Orthorhombic Al4ZrSiO10 from first principles

This crystal was derived from Al2TiO5 (Cmcm) by replacing Ti by Si, then replacing 50% of the Si by Zr in an ordered pattern.

How was it computed?
We optimised the atoms and lattice with plane-wave r2SCAN in our DFT code, keeping the symmetry. We then ran the hybrid HSE06 (VASP) on the result.

Computing times, on virtual CPUs of a shared AMD EPYC server
Method | k-points | One run
r2SCAN (our DFT code) | 8×8×3 | 1.7 min on 1 CPU
MN15-L (VASP) | 8×8×3 | not given
r2SCAN+D3(BJ) (our DFT code) | 8×8×3 | 51 s on 1 CPU
DD-PBE0 (VASP) | 4×4×2 | not given
HSE06 (VASP) | 4×4×2 | not given
HSE06+BSE (VASP) | 6×6×2 | not given
One run is the wall time to compute the 16-atom cell from scratch, at fixed geometry with those k-points, plus any analysis of its bands, orbitals and charges, which differs between methods. One run of DD-PBE0 (VASP) leaves out the run for its permittivity. The time of a method with +BSE in its name includes its semilocal bands and screening, but not the run whose gap it borrows.

Where are the atoms?
The crystal is orthorhombic (Amm2). Its primitive cell in POSCAR format:
Al4ZrSiO10
1.0
1.7738 -4.6808 0
1.7738 4.6808 0
0 0 9.7963
O Al Zr Si
10 4 1 1
Direct
0.7836 0.2164 0.25
0.2615 0.7385 0.75
0.9468 0.0532 0.6287
0.0407 0.9593 0.4003
0.0407 0.9593 0.0997
0.9468 0.0532 0.8713
0.6866 0.3134 0.5994
0.305 0.695 0.4494
0.305 0.695 0.0506
0.6866 0.3134 0.9006
0.8618 0.1382 0.037
0.1359 0.8641 0.9247
0.1359 0.8641 0.5753
0.8618 0.1382 0.463
0.1838 0.8162 0.25
0.8174 0.1826 0.75

What is known of its stability?
At 0 K, r2SCAN finds no imaginary vibration at the zone centre, though the machine-learned potential MACE-MPA-0+D3(BJ) finds it unstable, with imaginary vibration in a supercell of 64 atoms (down to 110i cm⁻¹). Its r2SCAN energy of mixing from Al2SiO5 and Al2ZrO5 in the Cmcm structure is +23 meV/atom.

What does the calculation predict?
Band gap (eV): r2SCAN gives 5.09, HSE06 gives 6.29
Formation energy (eV/atom): r2SCAN gives −3.209
Volume per atom (Å³): r2SCAN gives 10.17
Mean static permittivity: r2SCAN gives 23.5

In r2SCAN the gap is indirect; the valence edge is mainly O p; the conduction edge is mainly Zr d. PBEsol in our DFT code disagrees on the mean static permittivity, giving 16.2. Excitons were added by the Bethe-Salpeter equation (HSE06+BSE, in VASP), on PBEsol bands moved rigidly to the gap of HSE06. In tests, such excitons' binding energies lay up to 35% above those of published calculations. The ions are held still. In a polar crystal their screening weakens the real binding, at times severalfold if it is well under 1 eV. The equation's k-mesh and limited bands can put its refractive index 5% off, or 10% near the absorption edge. HSE06's gap is often 1 to 3 eV too narrow in a wide-gap crystal, and about 1 eV in a thin film, which puts the excitons too low by as much, and an index up to 15% too high. In HSE06+BSE, the lowest direct exciton's binding energy is 0.96 eV, the lowest bright exciton's energy is 5.44 eV and the mean refractive index at 589 nm is 1.87. The binding energy counts from the smallest direct gap, and that exciton is dark or weak.